Relaxed structures: WMoS4

In WMoS4, one Mo atom in 8 was replaced by V, Sb or Bi. All runs used one cell of 48 atoms, in which the atoms and the lattice relaxed.

V substituting for Mo in WMoS4 (P-3m1), 1 in 8, relaxed in PBE+D3(BJ) (VASP):
{"group": "P3m1", "cell": {"a": 6.309, "c": 24.004}, "sites": [["Mo", "1c", "2/3", "1/3", 0.623], ["Mo", "3d", 0.1667, 0.3333, 0.6231], ["Mo", "3d", 0.5002, 0.0003, 0.3755], ["S", "1a", 0, 0, 0.0611], ["S", "1a", 0, 0, 0.1921], ["S", "1a", 0, 0, 0.5581], ["S", "1a", 0, 0, 0.6882], ["S", "1c", "2/3", "1/3", 0.3107], ["S", "1c", "2/3", "1/3", 0.4401], ["S", "1c", "2/3", "1/3", 0.8092], ["S", "1c", "2/3", "1/3", 0.9404], ["S", "3d", 0.0003, 0.5002, 0.1922], ["S", "3d", 0.0004, 0.5002, 0.558], ["S", "3d", 0.1633, 0.3265, 0.4387], ["S", "3d", 0.1633, 0.3266, 0.3121], ["S", "3d", 0.1667, 0.3333, 0.9404], ["S", "3d", 0.1667, 0.3333, 0.8092], ["S", "3d", 0.5001, 0.0001, 0.0611], ["S", "3d", 0.5001, 0.0002, 0.6882], ["V", "1a", 0, 0, 0.3755], ["W", "1a", 0, 0, 0.8748], ["W", "1c", "2/3", "1/3", 0.1267], ["W", "3d", 0.1667, 0.3333, 0.1266], ["W", "3d", 0.5, 0, 0.8748]]}

Sb substituting for Mo in WMoS4 (P-3m1), 1 in 8, spin-polarized, relaxed in PBE+D3(BJ) (VASP):
{"group": "P3m1", "cell": {"a": 6.371, "c": 24.072}, "sites": [["Mo", "1c", "2/3", "1/3", 0.6245], ["Mo", "3d", 0.0013, 0.5007, 0.3754], ["Mo", "3d", 0.1667, 0.3334, 0.6245], ["S", "1a", 0, 0, 0.0605], ["S", "1a", 0, 0, 0.1904], ["S", "1a", 0, 0, 0.56], ["S", "1a", 0, 0, 0.6889], ["S", "1c", "2/3", "1/3", 0.3116], ["S", "1c", "2/3", "1/3", 0.4393], ["S", "1c", "2/3", "1/3", 0.8097], ["S", "1c", "2/3", "1/3", 0.9396], ["S", "3d", 0, 0.5, 0.0605], ["S", "3d", 0, 0.5, 0.5599], ["S", "3d", "1/6", 0.3333, 0.9396], ["S", "3d", 0.1667, 0.3333, 0.8097], ["S", "3d", 0.1758, 0.3517, 0.442], ["S", "3d", 0.1759, 0.3518, 0.3089], ["S", "3d", 0.5, 0, 0.1904], ["S", "3d", 0.5, 0, 0.6889], ["Sb", "1a", 0, 0, 0.3754], ["W", "1a", 0, 0, 0.8747], ["W", "1c", "2/3", "1/3", 0.1254], ["W", "3d", 0, 0.5, 0.8747], ["W", "3d", 0.1667, 0.3333, 0.1254]]}
